Computed properties of Hf4NbS8Te2 (P3m1)

Hf4NbS8Te2 was modelled from Hf4ZrS8Te2 (P3m1; itself made from HfS2 by substitution) by replacing Zr by Nb.

How was it computed?
The geometry is from rVV10 (our DFT code, 420 eV cutoff) under symmetry constraints. Single-point runs followed with the hybrid HSE06 (our DFT code). Values from r2SCAN+rVV10 (our DFT code) follow a separate relaxation.

Computing times, on virtual CPUs of a shared AMD EPYC server
Method | k-points | One run
rVV10 (our DFT code) | 10×10×1 | 71 s on 1 CPU
MVS (VASP) | 10×10×1 | not given
r2SCAN+rVV10 (our DFT code) | 10×10×1 | 56 s on 2 CPUs
HSE06 (our DFT code) | 10×10×1 | 93 s on 8 CPUs
One run is the wall time to compute the 15-atom cell from scratch, at fixed geometry with those k-points, plus any analysis of its bands, orbitals and charges, which differs between methods.

The formation energy's elemental references include the S8 molecule. HSE06 tends to make a metal's bands too wide and its moments too large, so a GGA is often nearer to measurement. The density of states is a broadened average over interpolated bands, and can be 20% or more from the value at the Fermi level itself. The geometry comes from the rVV10 functional, which tends to make lattice constants too large, by up to about 3%.

Where are the atoms?
The crystal is trigonal (P3m1). Its primitive cell in POSCAR format:
Hf4NbS8Te2
1.0
3.6724 0 0
-1.8362 3.1803 0
0 0 30.4677
S Nb Te Hf
8 1 2 4
Direct
0.6667 0.3333 0.1598
0.6667 0.3333 0.352
0.3333 0.6667 0.2554
0.6667 0.3333 0.544
0.3333 0.6667 0.4475
0.3333 0.6667 0.6396
0.6667 0.3333 0.948
0.3333 0.6667 0.8538
0 0 0.9928
0.3333 0.6667 0.0562
0.6667 0.3333 0.7431
0 0 0.2079
0 0 0.3998
0 0 0.5915
0 0 0.8086

What does the calculation predict?
Formation energy (eV/atom): rVV10 gives −1.398, r2SCAN+rVV10 gives −1.572
Volume per atom (Å³): rVV10 gives 23.72, r2SCAN+rVV10 gives 23.33
Bulk modulus (GPa): rVV10 gives 38, r2SCAN+rVV10 gives 37
Density of states within 0.4 eV of E_F (states/eV per atom): rVV10 gives 0.32, HSE06 gives 0.26, r2SCAN+rVV10 gives 0.28

It has no band gap in rVV10, and the states at the Fermi level are mainly Nb d and Hf d. It has none in HSE06 either.

What is known of its stability?
At 0 K, rVV10 finds no imaginary vibration at the zone centre.